Relaxed structures: BeZn3S2Se2

In BeZn3S2Se2, every Zn atom was replaced by Mg or Cd. Each began in the structure of BeZn3S2Se2, and the atoms and the lattice relaxed within its symmetry.

BeZn3S2Se2 (R3m), relaxed in r2SCAN (our DFT code):
{"group": "R3m", "cell": {"a": 3.821, "c": 37.489}, "sites": [["Be", "3a", 0, 0, 0.7461], ["S", "3a", 0, 0, 0.6904], ["S", "3a", 0, 0, 0.9409], ["Se", "3a", 0, 0, 0.1884], ["Se", "3a", 0, 0, 0.4315], ["Zn", "3a", 0, 0, 0.0029], ["Zn", "3a", 0, 0, 0.2534], ["Zn", "3a", 0, 0, 0.4965]]}

BeZn3S2Se2 (R3m), relaxed in vdW-DF-cx (VASP):
{"group": "R3m", "cell": {"a": 3.818, "c": 37.48}, "sites": [["Be", "3a", 0, 0, 0.2538], ["S", "3a", 0, 0, 0.0591], ["S", "3a", 0, 0, 0.3097], ["Se", "3a", 0, 0, 0.5687], ["Se", "3a", 0, 0, 0.8115], ["Zn", "3a", 0, 0, 0.5037], ["Zn", "3a", 0, 0, 0.7464], ["Zn", "3a", 0, 0, 0.9971]]}

BeMg3S2Se2 (R3m), relaxed in r2SCAN (our DFT code):
{"group": "R3m", "cell": {"a": 3.961, "c": 39.224}, "sites": [["Be", "3a", 0, 0, 0.2548], ["Mg", "3a", 0, 0, 0.5047], ["Mg", "3a", 0, 0, 0.7466], ["Mg", "3a", 0, 0, 0.9958], ["S", "3a", 0, 0, 0.058], ["S", "3a", 0, 0, 0.3079], ["Se", "3a", 0, 0, 0.5703], ["Se", "3a", 0, 0, 0.8118]]}

BeMg3S2Se2 (R3m), relaxed in vdW-DF-cx (VASP):
{"group": "R3m", "cell": {"a": 3.959, "c": 39.328}, "sites": [["Be", "3a", 0, 0, 0.2547], ["Mg", "3a", 0, 0, 0.505], ["Mg", "3a", 0, 0, 0.7466], ["Mg", "3a", 0, 0, 0.9958], ["S", "3a", 0, 0, 0.0579], ["S", "3a", 0, 0, 0.3078], ["Se", "3a", 0, 0, 0.5705], ["Se", "3a", 0, 0, 0.8116]]}

BeCd3S2Se2 (R3m), relaxed in r2SCAN (our DFT code):
{"group": "R3m", "cell": {"a": 4.063, "c": 40.493}, "sites": [["Be", "3a", 0, 0, 0.7456], ["Cd", "3a", 0, 0, 0.005], ["Cd", "3a", 0, 0, 0.2526], ["Cd", "3a", 0, 0, 0.4932], ["S", "3a", 0, 0, 0.6947], ["S", "3a", 0, 0, 0.9429], ["Se", "3a", 0, 0, 0.1879], ["Se", "3a", 0, 0, 0.4283]]}

BeCd3S2Se2 (R3m), relaxed in vdW-DF-cx (VASP):
{"group": "R3m", "cell": {"a": 4.047, "c": 40.453}, "sites": [["Be", "3a", 0, 0, 0.2541], ["Cd", "3a", 0, 0, 0.5071], ["Cd", "3a", 0, 0, 0.7474], ["Cd", "3a", 0, 0, 0.9951], ["S", "3a", 0, 0, 0.0571], ["S", "3a", 0, 0, 0.3053], ["Se", "3a", 0, 0, 0.5719], ["Se", "3a", 0, 0, 0.812]]}

BeCd3S2Se2 (R3m), held on the lattice of BeZn3S2Se2, relaxed in r2SCAN (our DFT code):
{"group": "R3m", "cell": {"a": 3.821, "c": 37.49}, "sites": [["Be", "3a", 0, 0, 0.2522], ["Cd", "3a", 0, 0, 0.5083], ["Cd", "3a", 0, 0, 0.7473], ["Cd", "3a", 0, 0, 0.9945], ["S", "3a", 0, 0, 0.0572], ["S", "3a", 0, 0, 0.3047], ["Se", "3a", 0, 0, 0.5735], ["Se", "3a", 0, 0, 0.8123]]}

BeCd3S2Se2 (R3m), held on the lattice of BeZn3S2Se2, relaxed in vdW-DF-cx (VASP):
{"group": "R3m", "cell": {"a": 3.818, "c": 37.48}, "sites": [["Be", "3a", 0, 0, 0.2517], ["Cd", "3a", 0, 0, 0.5086], ["Cd", "3a", 0, 0, 0.7473], ["Cd", "3a", 0, 0, 0.9945], ["S", "3a", 0, 0, 0.0571], ["S", "3a", 0, 0, 0.3045], ["Se", "3a", 0, 0, 0.574], ["Se", "3a", 0, 0, 0.8123]]}
